Relaxed structures: GeO2

Films of GeO2 with (100) faces were cut to different thicknesses. Each has the bulk's composition, and bare surfaces. The in-plane lattice was held at the bulk's, and all atoms relaxed.

The (100) surface of GeO2 (P42/mnm), 8.8 Å film, relaxed in PBEsol (GPAW):
12
Lattice="4.4351 0 0 0 2.8933 0 0 0 21.3487" pbc="T T F"
O 0.682 0 6.362
Ge 0.138 1.447 7.347
O 3.479 0 8.104
O 1.343 1.447 8.758
Ge 2.283 0 9.56
O 3.162 1.447 10.396
O 0.944 0 10.953
Ge 0.066 1.447 11.788
O 3.561 0 12.591
O 1.262 1.447 13.245
Ge 2.356 0 14.002
O 2.899 1.447 14.987
